Tetragonal Fe3Ga2Al from first principles

Fe3Ga2Al was modelled from Co3Ga2Al (P4/mmm) by replacing Co by Fe.

We optimised the atoms and lattice with plane-wave PBEsol in our DFT code, keeping the symmetry. For comparison we relaxed it with the machine-learned potential PET-OMat-S and BEEF-vdW (VASP).

Computing times, on virtual CPUs of a shared AMD EPYC server
Method | k-points | One run
PBEsol (our DFT code) | 13×13×5 | 41 s on 1 CPU
BEEF-vdW (VASP) | 13×13×5 | not given
PET-OMat-S | n/a | under 1 s on 1 CPU
One run is the wall time to compute the 6-atom cell from scratch, at fixed geometry with those k-points, plus any analysis of its bands, orbitals and charges, which differs between methods.

BEEF-vdW is a GGA with nonlocal correlation for dispersion forces, fitted with surface chemistry in mind. The density of states is a broadened average over interpolated bands, and can be 20% or more from the value at the Fermi level itself. Bulk Fe3Ga2Al was computed with parallel spins. At its relaxed geometry under PBEsol, the lower of two antiparallel starts ends within 15 meV per magnetic atom, so the true order is left open.

The crystal is tetragonal (P4/mmm). Its primitive cell in extended XYZ format, in Å:
6
Lattice="2.8553 0 0 0 2.8553 0 0 0 8.5239" pbc="T T T"
Al 1.428 1.428 4.262
Fe 0 0 0
Fe 0 0 2.827
Fe 0 0 5.697
Ga 1.428 1.428 1.439
Ga 1.428 1.428 7.085

Property | Method and value
Formation energy (eV/atom) | PBEsol gives −0.211, PET-OMat-S gives −0.139, BEEF-vdW gives −0.132
Spin moment per atom (μB) | PBEsol gives 0.34, BEEF-vdW gives 0.37
Volume per atom (Å³) | PBEsol gives 11.58, PET-OMat-S gives 12.04, BEEF-vdW gives 12.13
Bulk modulus (GPa) | PBEsol gives 194, PET-OMat-S gives 162
Density of states at E_F (states/eV per atom) | PBEsol gives 1.09, BEEF-vdW gives 1.16
Shear modulus (GPa) | PBEsol gives 98, PET-OMat-S gives 64

It has no band gap in PBEsol, and the states at the Fermi level are mainly Fe d. r2SCAN in our DFT code has no result, as it relaxes the crystal to another structure. The hybrid HSE06 in our DFT code has no result, as it relaxes the crystal to another structure.

At 0 K, PBEsol finds no imaginary vibration at the zone centre.